Crystal record: Ti6Nb3NiPd2 (Cmmm)

Ti6Nb3NiPd2 was derived from Ti2NbPd (P4/mmm) by replacing 33.3% of the Pd by Ni in an ordered pattern.

We optimised the atoms and lattice with plane-wave r2SCAN in our DFT code, keeping the symmetry. For comparison we relaxed it with the hybrid HSE06 (our DFT code) and PBEsol (our DFT code).

Computing times, on virtual CPUs of a shared AMD EPYC server
Method | k-points | One run
r2SCAN (our DFT code) | 8×5×8 | 1.8 min on 1 CPU
PBEsol (our DFT code) | 8×5×8 | 70 s on 1 CPU
OFR2 (VASP) | 8×5×8 | not given
r2SCAN+rVV10 (our DFT code) | 8×5×8 | 66 s on 1 CPU
HSEsol (our DFT code) | 8×5×8 | 59 s on 12 CPUs
HSE06 (our DFT code) | 8×5×8 | 60 s on 12 CPUs
One run is the wall time to compute the 12-atom cell from scratch, at fixed geometry with those k-points, plus any analysis of its bands, orbitals and charges, which differs between methods.

The properties listed below are for a state with no moment on Ni. HSE06 tends to make a metal's bands too wide and its moments too large, so a GGA is often nearer to measurement. The density of states is a broadened average over interpolated bands, and can be 20% or more from the value at the Fermi level itself.

The crystal is orthorhombic (Cmmm). Its primitive cell in POSCAR format:
Ti6Nb3NiPd2
1.0
-3.1662 -3.1662 0
0 0 -6.4071
6.332 -3.1658 0
Ti Nb Ni Pd
6 3 1 2
Direct
0 0.741 0
0.3367 0.745 0.6734
0.6633 0.745 0.3266
0 0.259 0
0.3367 0.255 0.6734
0.6633 0.255 0.3266
0.5 0 0
0.8322 0 0.6645
0.1678 0 0.3355
0.5 0.5 0
0.8329 0.5 0.6658
0.1671 0.5 0.3342

Property | r2SCAN | HSE06 | PBEsol
Formation energy (eV/atom) | −0.268 | −0.266 | −0.284
Volume per atom (Å³) | 16.06 | 16.03 | 15.63
Bulk modulus (GPa) | n/a | n/a | 157
Density of states within 0.4 eV of E_F (states/eV per atom) | 0.99 | 0.74 | 1.02
Shear modulus (GPa) | n/a | n/a | 55

It has no band gap in r2SCAN, and the states at the Fermi level are mainly Ti d and Nb d. It has none in HSEsol or HSE06 either. The machine-learned potential MACE-MPA-0 disagrees on the shear modulus, giving 36 GPa.

At 0 K, r2SCAN finds no imaginary vibration at the zone centre. Its r2SCAN energy of mixing from Ti2NbPd and Ti2NbNi in the P4/mmm structure is +10 meV/atom.